Relaxed structures: Rh5Ni

In Rh5Ni, every Rh atom was replaced by Co, Cu, Pd or Ir. Each began in the structure of Rh5Ni, and the atoms and the lattice relaxed within its symmetry.

Rh5Ni (P4/mmm), relaxed in BEEF-vdW (VASP):
{"group": "P4/mmm", "cell": {"a": 2.715, "c": 11.207}, "sites": [["Ni", "1d", 0.5, 0.5, 0.5], ["Rh", "1a", 0, 0, 0], ["Rh", "2g", 0, 0, 0.3438], ["Rh", "2h", 0.5, 0.5, 0.1726]]}

Co5Ni (P4/mmm), spin-polarized, relaxed in AM05 (VASP):
{"group": "P4/mmm", "cell": {"a": 2.442, "c": 10.389}, "sites": [["Co", "1a", 0, 0, 0], ["Co", "2g", 0, 0, 0.3316], ["Co", "2h", 0.5, 0.5, 0.1666], ["Ni", "1d", 0.5, 0.5, 0.5]]}

Co5Ni (P4/mmm), spin-polarized, relaxed in HSE06 (our DFT code):
{"group": "P4/mmm", "cell": {"a": 2.524, "c": 10.654}, "sites": [["Co", "1a", 0, 0, 0], ["Co", "2g", 0, 0, 0.3339], ["Co", "2h", 0.5, 0.5, 0.1664], ["Ni", "1d", 0.5, 0.5, 0.5]]}

Cu5Ni (P4/mmm), relaxed in AM05 (VASP):
{"group": "P4/mmm", "cell": {"a": 2.51, "c": 10.611}, "sites": [["Cu", "1a", 0, 0, 0], ["Cu", "2g", 0, 0, 0.338], ["Cu", "2h", 0.5, 0.5, 0.1692], ["Ni", "1d", 0.5, 0.5, 0.5]]}

Cu5Ni (P4/mmm), relaxed in HSE06 (our DFT code):
{"group": "P4/mmm", "cell": {"a": 2.557, "c": 10.712}, "sites": [["Cu", "1a", 0, 0, 0], ["Cu", "2g", 0, 0, 0.3401], ["Cu", "2h", 0.5, 0.5, 0.1704], ["Ni", "1d", 0.5, 0.5, 0.5]]}

Pd5Ni (P4/mmm), spin-polarized, relaxed in AM05 (VASP):
{"group": "P4/mmm", "cell": {"a": 2.708, "c": 11.33}, "sites": [["Ni", "1d", 0.5, 0.5, 0.5], ["Pd", "1a", 0, 0, 0], ["Pd", "2g", 0, 0, 0.3497], ["Pd", "2h", 0.5, 0.5, 0.1745]]}

Pd5Ni (P4/mmm), spin-polarized, relaxed in BEEF-vdW (VASP):
{"group": "P4/mmm", "cell": {"a": 2.795, "c": 11.565}, "sites": [["Ni", "1d", 0.5, 0.5, 0.5], ["Pd", "1a", 0, 0, 0], ["Pd", "2g", 0, 0, 0.3517], ["Pd", "2h", 0.5, 0.5, 0.1754]]}

Pd5Ni (P4/mmm), spin-polarized, relaxed in r2SCAN (our DFT code):
{"group": "P4/mmm", "cell": {"a": 2.746, "c": 11.373}, "sites": [["Ni", "1d", 0.5, 0.5, 0.5], ["Pd", "1a", 0, 0, 0], ["Pd", "2g", 0, 0, 0.3518], ["Pd", "2h", 0.5, 0.5, 0.1749]]}

Ir5Ni (P4/mmm), relaxed in PBEsol (our DFT code):
{"group": "P4/mmm", "cell": {"a": 2.698, "c": 11.103}, "sites": [["Ir", "1a", 0, 0, 0], ["Ir", "2g", 0, 0, 0.344], ["Ir", "2h", 0.5, 0.5, 0.1738], ["Ni", "1d", 0.5, 0.5, 0.5]]}

Ir5Ni (P4/mmm), relaxed in AM05 (VASP):
{"group": "P4/mmm", "cell": {"a": 2.693, "c": 11.081}, "sites": [["Ir", "1a", 0, 0, 0], ["Ir", "2g", 0, 0, 0.3441], ["Ir", "2h", 0.5, 0.5, 0.1738], ["Ni", "1d", 0.5, 0.5, 0.5]]}

Co5Ni (P4/mmm), held on the lattice of Rh5Ni, spin-polarized, relaxed in PBEsol (our DFT code):
{"group": "P4/mmm", "cell": {"a": 2.663, "c": 11.01}, "sites": [["Co", "1a", 0, 0, 0], ["Co", "2g", 0, 0, 0.3289], ["Co", "2h", 0.5, 0.5, 0.1673], ["Ni", "1d", 0.5, 0.5, 0.5]]}

Co5Ni (P4/mmm), held on the lattice of Rh5Ni, spin-polarized, relaxed in AM05 (VASP):
{"group": "P4/mmm", "cell": {"a": 2.654, "c": 10.978}, "sites": [["Co", "1a", 0, 0, 0], ["Co", "2g", 0, 0, 0.3288], ["Co", "2h", 0.5, 0.5, 0.1671], ["Ni", "1d", 0.5, 0.5, 0.5]]}

Co5Ni (P4/mmm), held on the lattice of Rh5Ni, spin-polarized, relaxed in r2SCAN (our DFT code):
{"group": "P4/mmm", "cell": {"a": 2.679, "c": 11.037}, "sites": [["Co", "1a", 0, 0, 0], ["Co", "2g", 0, 0, 0.3335], ["Co", "2h", 0.5, 0.5, 0.1656], ["Ni", "1d", 0.5, 0.5, 0.5]]}

Co5Ni (P4/mmm), held on the lattice of Rh5Ni, spin-polarized, relaxed in HSE06 (our DFT code):
{"group": "P4/mmm", "cell": {"a": 2.672, "c": 10.951}, "sites": [["Co", "1a", 0, 0, 0], ["Co", "2g", 0, 0, 0.3314], ["Co", "2h", 0.5, 0.5, 0.1617], ["Ni", "1d", 0.5, 0.5, 0.5]]}
